Relaxed structures: SnGe3

The amount of P in SnGe3 was varied, by putting it in place of one Sn atom (next to 1 Ge and 3 Sn) in cells of 36 and 24 atoms. In each cell the atoms and the lattice relaxed.

SnGe3 (P3m1), relaxed in r2SCAN (VASP):
{"group": "P3m1", "cell": {"a": 4.17, "c": 20.597}, "sites": [["Ge", "1a", 0, 0, 0.5095], ["Ge", "1a", 0, 0, 0.6294], ["Ge", "1a", 0, 0, 0.9801], ["Ge", "1b", "1/3", "2/3", 0.6664], ["Ge", "1b", "1/3", "2/3", 0.7863], ["Ge", "1c", "2/3", "1/3", 0.3534], ["Ge", "1c", "2/3", "1/3", 0.4728], ["Ge", "1c", "2/3", "1/3", 0.8233], ["Ge", "1c", "2/3", "1/3", 0.9432], ["Sn", "1a", 0, 0, 0.1083], ["Sn", "1b", "1/3", "2/3", 0.1703], ["Sn", "1b", "1/3", "2/3", 0.3069]]}

SnGe3 (P3m1), relaxed in AM05 (VASP):
{"group": "P3m1", "cell": {"a": 4.179, "c": 20.711}, "sites": [["Ge", "1a", 0, 0, 0.5097], ["Ge", "1a", 0, 0, 0.6296], ["Ge", "1a", 0, 0, 0.9799], ["Ge", "1b", "1/3", "2/3", 0.6664], ["Ge", "1b", "1/3", "2/3", 0.7863], ["Ge", "1c", "2/3", "1/3", 0.3535], ["Ge", "1c", "2/3", "1/3", 0.473], ["Ge", "1c", "2/3", "1/3", 0.8232], ["Ge", "1c", "2/3", "1/3", 0.9431], ["Sn", "1a", 0, 0, 0.1079], ["Sn", "1b", "1/3", "2/3", 0.1708], ["Sn", "1b", "1/3", "2/3", 0.3068]]}

SnGe3 (P3m1), relaxed in LDA (CP2K):
{"group": "P3m1", "cell": {"a": 4.102, "c": 20.225}, "sites": [["Ge", "1a", 0, 0, 0.5092], ["Ge", "1a", 0, 0, 0.6294], ["Ge", "1a", 0, 0, 0.9809], ["Ge", "1b", "1/3", "2/3", 0.6664], ["Ge", "1b", "1/3", "2/3", 0.7866], ["Ge", "1c", "2/3", "1/3", 0.3524], ["Ge", "1c", "2/3", "1/3", 0.4723], ["Ge", "1c", "2/3", "1/3", 0.8237], ["Ge", "1c", "2/3", "1/3", 0.9439], ["Sn", "1a", 0, 0, 0.1094], ["Sn", "1b", "1/3", "2/3", 0.1698], ["Sn", "1b", "1/3", "2/3", 0.306]]}

P substituting for Sn (next to 1 Ge and 3 Sn) in SnGe3 (P3m1), 11.1% P, relaxed in r2SCAN (VASP):
{"group": "P31m", "cell": {"a": 7.189, "c": 20.502}, "sites": [["Ge", "1a", 0, 0, 0.0129], ["Ge", "1a", 0, 0, 0.3705], ["Ge", "1a", 0, 0, 0.4913], ["Ge", "2b", "1/3", "2/3", 0.0195], ["Ge", "2b", "1/3", "2/3", 0.3702], ["Ge", "2b", "1/3", "2/3", 0.4905], ["Ge", "3c", 0, 0.3307, 0.175], ["Ge", "3c", 0, 0.3323, 0.0545], ["Ge", "3c", 0, 0.3346, 0.528], ["Ge", "3c", 0, 0.3357, 0.6481], ["Ge", "3c", 0, 0.6657, 0.2123], ["Ge", "3c", 0, 0.6664, 0.3328], ["P", "1a", 0, 0, 0.8911], ["Sn", "2b", "1/3", "2/3", 0.8916], ["Sn", "3c", 0, 0.6707, 0.6954], ["Sn", "3c", 0, 0.6884, 0.834]]}

P substituting for Sn (next to 1 Ge and 3 Sn) in SnGe3 (P3m1), 11.1% P, relaxed in PBEsol (GPAW):
{"group": "P31m", "cell": {"a": 7.184, "c": 20.477}, "sites": [["Ge", "1a", 0, 0, 0.0124], ["Ge", "1a", 0, 0, 0.3706], ["Ge", "1a", 0, 0, 0.4918], ["Ge", "2b", "1/3", "2/3", 0.019], ["Ge", "2b", "1/3", "2/3", 0.3702], ["Ge", "2b", "1/3", "2/3", 0.4909], ["Ge", "3c", 0, 0.3306, 0.1746], ["Ge", "3c", 0, 0.3321, 0.0538], ["Ge", "3c", 0, 0.3347, 0.5284], ["Ge", "3c", 0, 0.3361, 0.6489], ["Ge", "3c", 0, 0.6654, 0.212], ["Ge", "3c", 0, 0.6664, 0.3329], ["P", "1a", 0, 0, 0.8912], ["Sn", "2b", "1/3", "2/3", 0.8911], ["Sn", "3c", 0, 0.6711, 0.6961], ["Sn", "3c", 0, 0.6886, 0.834]]}

P substituting for Sn (next to 1 Ge and 3 Sn) in SnGe3 (P3m1), 11.1% P, relaxed in AM05 (VASP):
{"group": "P31m", "cell": {"a": 7.214, "c": 20.569}, "sites": [["Ge", "1a", 0, 0, 0.0123], ["Ge", "1a", 0, 0, 0.3706], ["Ge", "1a", 0, 0, 0.4917], ["Ge", "2b", "1/3", "2/3", 0.019], ["Ge", "2b", "1/3", "2/3", 0.3703], ["Ge", "2b", "1/3", "2/3", 0.4908], ["Ge", "3c", 0, 0.3306, 0.1747], ["Ge", "3c", 0, 0.3322, 0.0539], ["Ge", "3c", 0, 0.3347, 0.5284], ["Ge", "3c", 0, 0.3363, 0.6488], ["Ge", "3c", 0, 0.6655, 0.2121], ["Ge", "3c", 0, 0.6663, 0.3329], ["P", "1a", 0, 0, 0.8911], ["Sn", "2b", "1/3", "2/3", 0.8912], ["Sn", "3c", 0, 0.6715, 0.6959], ["Sn", "3c", 0, 0.6884, 0.834]]}

P substituting for Sn (next to 1 Ge and 3 Sn) in SnGe3 (P3m1), 11.1% P, relaxed in LDA (CP2K):
{"group": "P31m", "cell": {"a": 7.072, "c": 20.131}, "sites": [["Ge", "1a", 0, 0, 0.0124], ["Ge", "1a", 0, 0, 0.3706], ["Ge", "1a", 0, 0, 0.4917], ["Ge", "2b", "1/3", "2/3", 0.0187], ["Ge", "2b", "1/3", "2/3", 0.3704], ["Ge", "2b", "1/3", "2/3", 0.491], ["Ge", "3c", 0, 0.3306, 0.1745], ["Ge", "3c", 0, 0.3322, 0.0537], ["Ge", "3c", 0, 0.3345, 0.5286], ["Ge", "3c", 0, 0.3355, 0.6492], ["Ge", "3c", 0, 0.6656, 0.212], ["Ge", "3c", 0, 0.6663, 0.3329], ["P", "1a", 0, 0, 0.8903], ["Sn", "2b", "1/3", "2/3", 0.8907], ["Sn", "3c", 0, 0.6705, 0.6961], ["Sn", "3c", 0, 0.6861, 0.834]]}

P substituting for Sn (next to 1 Ge and 3 Sn) in SnGe3 (P3m1), 16.7% P, relaxed in r2SCAN (VASP):
24
Lattice="4.1575 0 0 -2.0788 -3.6005 0 0 0 -40.5843" pbc="T T T"
Ge 0 0 -40.389
Ge 2.079 -1.2 -39.706
Ge 2.079 -1.2 -37.233
Ge 0 -2.4 -36.476
Ge 0 -2.4 -34.006
Ge 0 0 -33.247
Ge 0 0 -30.779
Ge 2.079 -1.2 -30.021
Ge 2.079 -1.2 -27.561
Sn 0 -2.4 -26.594
Sn 0 -2.4 -23.78
Sn 0 0 -22.49
Ge 0 0 -19.848
Ge 2.079 -1.2 -19.087
Ge 2.079 -1.2 -16.618
Ge 0 -2.4 -15.86
Ge 0 -2.4 -13.391
Ge 0 0 -12.631
Ge 0 0 -10.16
Ge 2.079 -1.2 -9.403
Ge 2.079 -1.2 -6.931
Sn 0 -2.4 -5.962
Sn 0 -2.4 -3.097
P 0 0 -2.178

P substituting for Sn (next to 1 Ge and 3 Sn) in SnGe3 (P3m1), 16.7% P, relaxed in PBEsol (GPAW):
24
Lattice="4.1514 0 0 -2.0757 -3.5952 0 0 0 -40.6105" pbc="T T T"
Ge 0 0 -40.426
Ge 2.076 -1.198 -39.75
Ge 2.076 -1.198 -37.274
Ge 0 -2.397 -36.519
Ge 0 -2.397 -34.044
Ge 0 0 -33.285
Ge 0 0 -30.811
Ge 2.076 -1.198 -30.054
Ge 2.076 -1.198 -27.588
Sn 0 -2.397 -26.617
Sn 0 -2.397 -23.812
Sn 0 0 -22.494
Ge 0 0 -19.854
Ge 2.076 -1.198 -19.093
Ge 2.076 -1.198 -16.619
Ge 0 -2.397 -15.857
Ge 0 -2.397 -13.381
Ge 0 0 -12.618
Ge 0 0 -10.142
Ge 2.076 -1.198 -9.387
Ge 2.076 -1.198 -6.913
Sn 0 -2.397 -5.948
Sn 0 -2.397 -3.105
P 0 0 -2.194

P substituting for Sn (next to 1 Ge and 3 Sn) in SnGe3 (P3m1), 16.7% P, relaxed in AM05 (VASP):
24
Lattice="4.1691 0 0 -2.0845 -3.6105 0 0 0 -40.8071" pbc="T T T"
Ge 0 0 -40.623
Ge 2.085 -1.204 -39.934
Ge 2.085 -1.204 -37.448
Ge 0 -2.407 -36.685
Ge 0 -2.407 -34.199
Ge 0 0 -33.435
Ge 0 0 -30.952
Ge 2.085 -1.204 -30.19
Ge 2.085 -1.204 -27.715
Sn 0 -2.407 -26.742
Sn 0 -2.407 -23.923
Sn 0 0 -22.605
Ge 0 0 -19.953
Ge 2.085 -1.204 -19.189
Ge 2.085 -1.204 -16.705
Ge 0 -2.407 -15.94
Ge 0 -2.407 -13.455
Ge 0 0 -12.688
Ge 0 0 -10.202
Ge 2.085 -1.204 -9.441
Ge 2.085 -1.204 -6.956
Sn 0 -2.407 -5.987
Sn 0 -2.407 -3.121
P 0 0 -2.2

P substituting for Sn (next to 1 Ge and 3 Sn) in SnGe3 (P3m1), 16.7% P, relaxed in LDA (CP2K):
24
Lattice="4.0923 0 0 -2.0461 -3.544 0 0 0 -39.8344" pbc="T T T"
Ge 0 0 -39.647
Ge 2.046 -1.181 -38.987
Ge 2.046 -1.181 -36.553
Ge 0 -2.363 -35.811
Ge 0 -2.363 -33.379
Ge 0 0 -32.631
Ge 0 0 -30.201
Ge 2.046 -1.181 -29.453
Ge 2.046 -1.181 -27.029
Sn 0 -2.363 -26.087
Sn 0 -2.363 -23.331
Sn 0 0 -22.102
Ge 0 0 -19.503
Ge 2.046 -1.181 -18.753
Ge 2.046 -1.181 -16.322
Ge 0 -2.363 -15.572
Ge 0 -2.363 -13.14
Ge 0 0 -12.389
Ge 0 0 -9.957
Ge 2.046 -1.181 -9.213
Ge 2.046 -1.181 -6.778
Sn 0 -2.363 -5.839
Sn 0 -2.363 -3.053
P 0 0 -2.158
